Relaxed structures: HgGeSb2

The amount of Si in HgGeSb2 was varied, by putting it in place of one Sb atom (next to 3 Ge and 1 Hg) in cells of 28, 16 and 8 atoms. In each cell the atoms and the lattice relaxed.

HgGeSb2 (R3m), relaxed in LDA (SIESTA):
{"group": "R3m", "cell": {"a": 4.48, "c": 21.61}, "sites": [["Ge", "3a", 0, 0, 0.6209], ["Hg", "3a", 0, 0, 0.1295], ["Sb", "3a", 0, 0, 0.0001], ["Sb", "3a", 0, 0, 0.4995]]}

Si substituting for Sb (next to 3 Ge and 1 Hg) in HgGeSb2 (R3m), 7.14% Si, relaxed in PBEsol (VASP):
{"group": "R3", "cell": {"a": 11.656, "c": 21.96}, "sites": [["Ge", "3a", 0, 0, 0.6209], ["Ge", "9b", 0.0486, 0.2348, 0.2892], ["Ge", "9b", 0.1549, 0.7091, 0.6204], ["Hg", "3a", 0, 0, 0.1028], ["Hg", "9b", 0.0468, 0.2397, 0.7943], ["Hg", "9b", 0.1473, 0.7276, 0.133], ["Sb", "3a", 0, 0, 0.501], ["Sb", "9b", 0.0367, 0.218, 0.1695], ["Sb", "9b", 0.0519, 0.2446, 0.6665], ["Sb", "9b", 0.1412, 0.7194, 0.004], ["Sb", "9b", 0.1414, 0.7147, 0.5011], ["Si", "3a", 0, 0, 0.9914]]}

Si substituting for Sb (next to 3 Ge and 1 Hg) in HgGeSb2 (R3m), 7.14% Si, relaxed in LDA (SIESTA):
{"group": "R3", "cell": {"a": 11.662, "c": 21.754}, "sites": [["Ge", "3a", 0, 0, 0.6212], ["Ge", "9b", 0.0492, 0.2358, 0.2887], ["Ge", "9b", 0.1562, 0.7094, 0.6214], ["Hg", "3a", 0, 0, 0.1065], ["Hg", "9b", 0.0465, 0.2386, 0.7947], ["Hg", "9b", 0.146, 0.724, 0.1318], ["Sb", "3a", 0, 0, 0.5006], ["Sb", "9b", 0.0393, 0.2225, 0.1682], ["Sb", "9b", 0.0518, 0.2443, 0.6666], ["Sb", "9b", 0.1413, 0.7194, 0.0031], ["Sb", "9b", 0.1415, 0.7142, 0.5013], ["Si", "3a", 0, 0, 0.9941]]}

Si substituting for Sb (next to 3 Ge and 1 Hg) in HgGeSb2 (R3m), 12.5% Si, relaxed in PBEsol (VASP):
{"group": "R3m", "cell": {"a": 8.665, "c": 22.14}, "sites": [["Ge", "3a", 0, 0, 0.6209], ["Ge", "9b", 0.0089, 0.5044, 0.6223], ["Hg", "3a", 0, 0, 0.0961], ["Hg", "9b", 0.1757, 0.3514, 0.4667], ["Sb", "3a", 0, 0, 0.5021], ["Sb", "9b", 0.1674, 0.3347, 0.3385], ["Sb", "9b", 0.1826, 0.3653, 0.8375], ["Si", "3a", 0, 0, 0.9858]]}

Si substituting for Sb (next to 3 Ge and 1 Hg) in HgGeSb2 (R3m), 12.5% Si, relaxed in LDA (SIESTA):
{"group": "R3m", "cell": {"a": 8.674, "c": 21.936}, "sites": [["Ge", "3a", 0, 0, 0.3786], ["Ge", "9b", 0.173, 0.3459, 0.7108], ["Hg", "3a", 0, 0, 0.8991], ["Hg", "9b", 0.0141, 0.5071, 0.8683], ["Sb", "3a", 0, 0, 0.4981], ["Sb", "9b", 0.0251, 0.5126, 0.4964], ["Sb", "9b", 0.1668, 0.3336, 0.3292], ["Si", "3a", 0, 0, 0.0103]]}

Si substituting for Sb (next to 3 Ge and 1 Hg) in HgGeSb2 (R3m), 25% Si, relaxed in PBEsol (VASP):
8
Lattice="-2.1065 3.6485 0 2.1065 3.6485 0 0 -2.4323 -14.9913" pbc="T T T"
Si 0 4.865 -14.922
Ge 0 0 -14.221
Sb 0 0 -11.563
Hg 0 2.432 -10.331
Sb 0 2.432 -7.571
Ge 0 4.865 -6.405
Sb 0 4.865 -3.781
Hg 0 0 -2.414

Si substituting for Sb (next to 3 Ge and 1 Hg) in HgGeSb2 (R3m), 25% Si, relaxed in LDA (SIESTA):
8
Lattice="-2.1073 3.65 0 2.1073 3.65 0 0 -2.4333 -14.8454" pbc="T T T"
Si 0 4.867 -14.781
Ge 0 0 -14.094
Sb 0 0 -11.445
Hg 0 2.433 -10.243
Sb 0 2.433 -7.493
Ge 0 4.867 -6.335
Sb 0 4.867 -3.721
Hg 0 0 -2.404
